Relaxed structures: VW4Ge3Si7

Biaxial strain was applied to VW4Ge3Si7 in the (100) plane. Positive strain is tensile. Indices refer to the conventional cell of the ordered crystal (Cm). The atoms and the rest of the lattice relaxed, so that the only stress is the imposed one.

VW4Ge3Si7 (Cm), -1.2% biaxial strain in the (100) plane, relaxed in PBEsol:
{"group": "Cm", "cell": {"a": 19.939, "b": 4.498, "c": 4.509, "beta": 96.27}, "sites": [["Ge", "2a", 0.1675, 0.5, 0.3325], ["Ge", "2a", 0.2376, 0.5, 0.8696], ["Ge", "2a", 0.4308, 0.5, 0.4677], ["Si", "2a", 0.0317, 0.5, 0.266], ["Si", "2a", 0.0675, 0, 0.5323], ["Si", "2a", 0.1326, 0, 0.0606], ["Si", "2a", 0.2682, 0, 0.1473], ["Si", "2a", 0.3324, 0, 0.6594], ["Si", "2a", 0.3656, 0.5, 0.9325], ["Si", "2a", 0.4672, 0, 0.7364], ["V", "2a", 0.301, 0.5, 0.4018], ["W", "2a", 0.001, 0, 0.001], ["W", "2a", 0.0976, 0.5, 0.7976], ["W", "2a", 0.1998, 0, 0.602], ["W", "2a", 0.3995, 0, 0.1933]]}

VW4Ge3Si7 (Cm), -2.4% biaxial strain in the (100) plane, relaxed in PBEsol:
{"group": "Cm", "cell": {"a": 20.03, "b": 4.443, "c": 4.454, "beta": 96.09}, "sites": [["Ge", "2a", 0.1674, 0.5, 0.3318], ["Ge", "2a", 0.238, 0.5, 0.8702], ["Ge", "2a", 0.4308, 0.5, 0.4683], ["Si", "2a", 0.0316, 0.5, 0.2667], ["Si", "2a", 0.0675, 0, 0.5316], ["Si", "2a", 0.1325, 0, 0.0613], ["Si", "2a", 0.2683, 0, 0.1472], ["Si", "2a", 0.3324, 0, 0.6596], ["Si", "2a", 0.3653, 0.5, 0.9318], ["Si", "2a", 0.4672, 0, 0.7357], ["V", "2a", 0.3011, 0.5, 0.4018], ["W", "2a", 0.0011, 0, 0.001], ["W", "2a", 0.0975, 0.5, 0.7976], ["W", "2a", 0.1998, 0, 0.6024], ["W", "2a", 0.3994, 0, 0.1931]]}

VW4Ge3Si7 (Cm), -3.6% biaxial strain in the (100) plane, relaxed in PBEsol:
{"group": "Cm", "cell": {"a": 20.136, "b": 4.389, "c": 4.4, "beta": 95.89}, "sites": [["Ge", "2a", 0.1673, 0.5, 0.3311], ["Ge", "2a", 0.2384, 0.5, 0.8707], ["Ge", "2a", 0.4309, 0.5, 0.4689], ["Si", "2a", 0.0316, 0.5, 0.2674], ["Si", "2a", 0.0675, 0, 0.5308], ["Si", "2a", 0.1325, 0, 0.0619], ["Si", "2a", 0.2685, 0, 0.1472], ["Si", "2a", 0.3324, 0, 0.6597], ["Si", "2a", 0.3649, 0.5, 0.9311], ["Si", "2a", 0.4672, 0, 0.7351], ["V", "2a", 0.3013, 0.5, 0.4019], ["W", "2a", 0.0011, 0, 0.0011], ["W", "2a", 0.0973, 0.5, 0.7976], ["W", "2a", 0.1998, 0, 0.6027], ["W", "2a", 0.3993, 0, 0.1928]]}

VW4Ge3Si7 (Cm), -3.6% biaxial strain in the (100) plane, other dimensions held, relaxed in PBEsol:
{"group": "Cm", "cell": {"a": 19.852, "b": 4.389, "c": 4.4, "beta": 96.21}, "sites": [["Ge", "2a", 0.1676, 0.5, 0.3311], ["Ge", "2a", 0.2381, 0.5, 0.8712], ["Ge", "2a", 0.4307, 0.5, 0.4688], ["Si", "2a", 0.0317, 0.5, 0.2675], ["Si", "2a", 0.0674, 0, 0.5309], ["Si", "2a", 0.1327, 0, 0.0626], ["Si", "2a", 0.2683, 0, 0.1466], ["Si", "2a", 0.3324, 0, 0.6599], ["Si", "2a", 0.365, 0.5, 0.9305], ["Si", "2a", 0.4671, 0, 0.7345], ["V", "2a", 0.3011, 0.5, 0.4019], ["W", "2a", 0.001, 0, 0.0009], ["W", "2a", 0.0976, 0.5, 0.7977], ["W", "2a", 0.1998, 0, 0.6028], ["W", "2a", 0.3994, 0, 0.193]]}
